Relaxed structures: ZrO2

The outermost plane of O on both faces of a (100) film of ZrO2 was replaced by S or Se. The film has 12 atoms in its cell. They relaxed, at the in-plane lattice that an earlier step gave it.

A (100) film of ZrO2, about 10 Å thick, relaxed in PBEsol:
12
Lattice="-2.5253 2.5349 0 -2.5253 -2.5349 0 0 0 23.3242" pbc="T T F"
O -2.526 -0.181 6.769
Zr -1.264 1.086 7.709
O -2.526 2.355 8.642
O -2.524 -0.179 9.38
Zr -3.785 1.09 10.347
O -2.523 2.358 11.331
O -2.523 -0.177 11.992
Zr -1.261 1.091 12.976
O -2.525 2.356 13.943
O -2.526 -0.18 14.681
Zr -3.789 1.087 15.614
O -2.527 2.355 16.553

A (100) film of ZrO2, about 10 Å thick, with S for the outermost O, relaxed in PBEsol:
12
Lattice="-2.5253 2.5349 0 -2.5253 -2.5349 0 0 0 22.7846" pbc="T T F"
S -2.531 -0.171 5.911
Zr -1.261 1.088 7.539
O -2.523 2.355 8.497
O -2.523 -0.18 9.077
Zr -3.786 1.087 10.092
O -2.523 2.354 11.114
O -2.523 -0.181 11.671
Zr -1.26 1.086 12.694
O -2.524 2.353 13.708
O -2.524 -0.182 14.289
Zr -3.787 1.086 15.246
S -2.537 2.367 16.875
